Crystal record: Cr6PSb5 (R32)

This crystal was modelled from Cr6PAs5 (R32; itself made from CrAs by substitution) by replacing As by Sb.

The geometry is from PBEsol (Quantum ESPRESSO, 40 Ry cutoff) under symmetry constraints. Single-point runs followed with r2SCAN (VASP). Values from the machine-learned potential SevenNet-l3i5 follow a separate relaxation.

Computing times, on virtual CPUs of a shared server
Method | k-points | One run
PBEsol (Quantum ESPRESSO) | 6×6×6 | 3.2 min on 16 CPUs
r2SCAN (VASP) | 6×6×6 | not given
SevenNet-l3i5 | n/a | 1.3 s on 1 CPU
One run is the wall time to compute the 12-atom cell from scratch, at fixed geometry with those k-points, plus any analysis of its bands, orbitals and charges, which differs between methods.

The density of states is a broadened average over interpolated bands, and can be 20% or more from the value at the Fermi level itself. The formation energy's elemental references include orthorhombic P. The spins were started parallel, and another order may lie lower.

The crystal is trigonal (R32). Its primitive cell in extended XYZ format, in Å:
12
Lattice="3.3072 1.9094 5.7346 -3.3072 1.9094 5.7346 0 -3.8189 5.7346" pbc="T T T"
P 0 0 8.602
Cr -0.954 1.688 7.247
Cr -0.985 1.671 9.956
Cr 1.939 -0.018 7.247
Cr 1.939 0.018 9.956
Cr -0.985 -1.671 7.247
Cr -0.954 -1.688 9.956
Sb 0 0 14.329
Sb -2.249 0.077 5.735
Sb 0 0 2.875
Sb 1.058 -1.987 5.735
Sb 1.192 1.909 5.735

Property | PBEsol | SevenNet-l3i5 | r2SCAN
Formation energy (eV/atom) | 0.066 | −0.017 | n/a
Spin moment per atom (μB) | 1.17 | n/a | 1.44
Volume per atom (Å³) | 18.11 | 19.31 | n/a
Bulk modulus (GPa) | n/a | 69 | n/a
Density of states within 0.4 eV of E_F (states/eV per atom) | 0.64 | n/a | 0.45

It has no band gap in PBEsol, and the states at the Fermi level are mainly Cr d.

At 0 K, SevenNet-l3i5 finds no imaginary vibration at the zone centre. In PBEsol it is unstable against its elements.